Relaxed structures: GeSb2STe3

In GeSb2STe3, every Sb atom was replaced by Sc, As or Bi. Each began in the structure of GeSb2STe3, and the atoms and the lattice relaxed within its symmetry.

GeSc2STe3 (Imm2), unstable to distortion according to a learned potential, relaxed in PBE (VASP):
{"group": "Imm2", "cell": {"a": 5.738, "b": 5.788, "c": 11.714}, "sites": [["Ge", "2a", 0, 0, 0.9873], ["S", "2b", 0, 0.5, 0.9848], ["Sc", "2a", 0, 0, 0.4963], ["Sc", "2b", 0, 0.5, 0.7693], ["Te", "2a", 0, 0, 0.2552], ["Te", "2a", 0, 0, 0.7447], ["Te", "2b", 0, 0.5, 0.5124]]}

GeAs2STe3 (Imm2), held on the lattice of GeSb2STe3, relaxed in PBE (VASP):
{"group": "Imm2", "cell": {"a": 5.948, "b": 6.054, "c": 12.188}, "sites": [["As", "2a", 0, 0, 0.5243], ["As", "2b", 0, 0.5, 0.7779], ["Ge", "2a", 0, 0, 0.023], ["S", "2b", 0, 0.5, 0.9653], ["Te", "2a", 0, 0, 0.238], ["Te", "2a", 0, 0, 0.7326], ["Te", "2b", 0, 0.5, 0.4889]]}
